Orthorhombic Ba3LaMn2O8 from first principles

The starting structure is that of Sr3LaNi2O8 (Amm2), with Ni replaced by Mn, and Sr replaced by Ba.

VASP relaxed the atoms and the lattice in PBE+U, with PBE PAW potentials (O, Mn_pv, Ba_sv_GW, La), a 520 eV cutoff, Gaussian smearing of 0.05 eV, U = 3.9 eV on Mn d and 4×5×5 k-points along the computed cell's own vectors. r2SCAN was run once at that geometry, with no U, from the same starting spins. The spins are collinear and spin–orbit coupling is left out, so no moment has an orbital part. An atom's moment is the part within a sphere round it, so the atoms' moments needn't add up to the cell's. In a test, such moments on V to Ni lay typically 0.2 to 0.4 μB from measured ordered moments. In a test, a search of spin orders like the one below ended with antiparallel spins for three in four known antiferromagnets, and with parallel ones for seven in eight ferromagnets.

Computing times, on virtual CPUs of a shared Intel Xeon server
Method | k-points | Work | Runs | Total CPU time
PBE+U (VASP) | 4×5×5 | 1 cell of 14 atoms, relaxed | 8 | 4.1 h
r2SCAN (VASP) | 4×5×5 | 1 cell of 14 atoms, fixed geometry | 1 | 35 min
A total includes any relaxation, mostly from another method's geometry, and further runs for band edges, spin states, other properties or references, whose cells and meshes can differ.

In a metal, r2SCAN tends to overstate moments. The PBE+U formation energy is against the pure elements, each relaxed by the same method but with no U on Mn. It includes the fitted corrections of Wang et al. (2021) that the Materials Project uses: −0.687 eV for each O and −1.668 eV for each Mn. In a test on known compounds, such values lay typically 0.05 eV per atom from measured enthalpies, and over 0.18 in one case of ten. It doesn't show whether the crystal is stable against other compounds.

The crystal is orthorhombic, Amm2 (No. 38), with a = 5.696 Å, b = 5.683 Å, c = 12.907 Å. These and the sites are of the conventional cell, and the computed one has 14 atoms.

Element | Site | Position | Spin moment in PBE+U (μB) | Spin moment in r2SCAN (μB)
O | 8f | 0.2613, 0.2444, 0.0058 | −0.06 | 0.00
O | 2a | 0, 0, 0.8512 | −0.04 | 0.01
O | 2b | 1/2, 0, 0.3292 | −0.04 | −0.01
O | 2b | 1/2, 0, 0.6517 | −0.10 | −0.04
O | 2a | 0, 0, 0.1544 | −0.04 | −0.01
Mn | 2b | 1/2, 0, 0.5001 | 3.61 | 3.39
Mn | 2a | 0, 0, 0.0008 | 3.65 | 3.42
Ba | 2a | 0, 0, 0.6463 | 0.00 | 0.00
Ba | 2a | 0, 0, 0.3575 | 0.00 | 0.00
Ba | 2b | 1/2, 0, 0.8529 | 0.00 | 0.00
La | 2b | 1/2, 0, 0.1330 | 0.02 | 0.01

Property | Method and value
Net spin moment of the 14-atom cell | PBE+U gives 7.00 μB, r2SCAN gives 6.99 μB
Formation energy | PBE+U gives −2.834 eV/atom
Volume | PBE+U gives 14.92 Å³ per atom

In PBE+U the state given has parallel spins, and no gap or one of under 0.1 eV. Its spins started with sizes of 5 μB on Mn. The crystal was first relaxed from a start with parallel spins, and two other patterns of signs were then tried at that geometry. The first state is the one given. The nearest other had antiparallel spins that cancel, and lay 2 meV per atom of Mn above it. So small a difference leaves the true order open. The relaxation kept the symmetry of the atoms and their starting spins. Any distortions of under 0.02 Å were then averaged out.